Relaxed structures: TiSe2

In TiSe2, every Se atom was replaced by S or Te. Each began in the structure of TiSe2, and the atoms and the lattice relaxed within its symmetry.

TiSe2 (R3m), relaxed in r2SCAN+rVV10 (VASP):
{"group": "R3m", "cell": {"a": 3.487, "c": 19.074}, "sites": [["Se", "3a", 0, 0, 0.2495], ["Se", "3a", 0, 0, 0.4174], ["Ti", "3a", 0, 0, 0.9998]]}

TiS2 (R3m), relaxed in rVV10 (our DFT code):
{"group": "R3m", "cell": {"a": 3.372, "c": 17.927}, "sites": [["S", "3a", 0, 0, 0.5823], ["S", "3a", 0, 0, 0.7507], ["Ti", "3a", 0, 0, 0.0003]]}

TiS2 (R3m), relaxed in LDA (Quantum ESPRESSO):
{"group": "R3m", "cell": {"a": 3.268, "c": 16.996}, "sites": [["S", "3a", 0, 0, 0.2462], ["S", "3a", 0, 0, 0.421], ["Ti", "3a", 0, 0, 0.9995]]}

TiS2 (R3m), relaxed in r2SCAN+rVV10 (VASP):
{"group": "R3m", "cell": {"a": 3.334, "c": 18.133}, "sites": [["S", "3a", 0, 0, 0.584], ["S", "3a", 0, 0, 0.7492], ["Ti", "3a", 0, 0, 0.0002]]}

TiS2 (R3m), relaxed in HSE06+D3(BJ) (our DFT code):
{"group": "R3m", "cell": {"a": 3.285, "c": 17.394}, "sites": [["S", "3a", 0, 0, 0.5812], ["S", "3a", 0, 0, 0.7519], ["Ti", "3a", 0, 0, 0.0002]]}

TiTe2 (R3m), relaxed in r2SCAN+D3(BJ) (our DFT code):
{"group": "R3m", "cell": {"a": 3.751, "c": 20.358}, "sites": [["Te", "3a", 0, 0, 0.5805], ["Te", "3a", 0, 0, 0.7525], ["Ti", "3a", 0, 0, 0.0003]]}

TiTe2 (R3m), relaxed in rVV10 (our DFT code):
{"group": "R3m", "cell": {"a": 3.806, "c": 20.415}, "sites": [["Te", "3a", 0, 0, 0.5796], ["Te", "3a", 0, 0, 0.7534], ["Ti", "3a", 0, 0, 0.0004]]}

TiTe2 (R3m), relaxed in LDA (Quantum ESPRESSO):
{"group": "R3m", "cell": {"a": 3.667, "c": 19.456}, "sites": [["Te", "3a", 0, 0, 0.5768], ["Te", "3a", 0, 0, 0.756], ["Ti", "3a", 0, 0, 0.0005]]}

TiTe2 (R3m), relaxed in r2SCAN+rVV10 (VASP):
{"group": "R3m", "cell": {"a": 3.76, "c": 20.499}, "sites": [["Te", "3a", 0, 0, 0.2478], ["Te", "3a", 0, 0, 0.4191], ["Ti", "3a", 0, 0, 0.9997]]}

TiTe2 (R3m), relaxed in HSE06+D3(BJ) (our DFT code):
{"group": "R3m", "cell": {"a": 3.67, "c": 19.472}, "sites": [["Te", "3a", 0, 0, 0.2442], ["Te", "3a", 0, 0, 0.4229], ["Ti", "3a", 0, 0, 0.9996]]}

TiS2 (R3m), held on the lattice of TiSe2, relaxed in r2SCAN+D3(BJ) (our DFT code):
{"group": "R3m", "cell": {"a": 3.48, "c": 18.887}, "sites": [["S", "3a", 0, 0, 0.2557], ["S", "3a", 0, 0, 0.4111], ["Ti", "3a", 0, 0, 0.9999]]}

TiS2 (R3m), held on the lattice of TiSe2, relaxed in rVV10 (our DFT code):
{"group": "R3m", "cell": {"a": 3.533, "c": 18.883}, "sites": [["S", "3a", 0, 0, 0.2548], ["S", "3a", 0, 0, 0.412], ["Ti", "3a", 0, 0, 0.9998]]}

TiS2 (R3m), held on the lattice of TiSe2, relaxed in LDA (Quantum ESPRESSO):
{"group": "R3m", "cell": {"a": 3.41, "c": 17.979}, "sites": [["S", "3a", 0, 0, 0.2524], ["S", "3a", 0, 0, 0.4146], ["Ti", "3a", 0, 0, 0.9997]]}

TiS2 (R3m), held on the lattice of TiSe2, relaxed in r2SCAN+rVV10 (VASP):
{"group": "R3m", "cell": {"a": 3.487, "c": 19.073}, "sites": [["S", "3a", 0, 0, 0.2563], ["S", "3a", 0, 0, 0.4105], ["Ti", "3a", 0, 0, 0.9999]]}

TiS2 (R3m), held on the lattice of TiSe2, relaxed in HSE06+D3(BJ) (our DFT code):
{"group": "R3m", "cell": {"a": 3.425, "c": 18.234}, "sites": [["S", "3a", 0, 0, 0.5864], ["S", "3a", 0, 0, 0.7468], ["Ti", "3a", 0, 0, 0.0001]]}
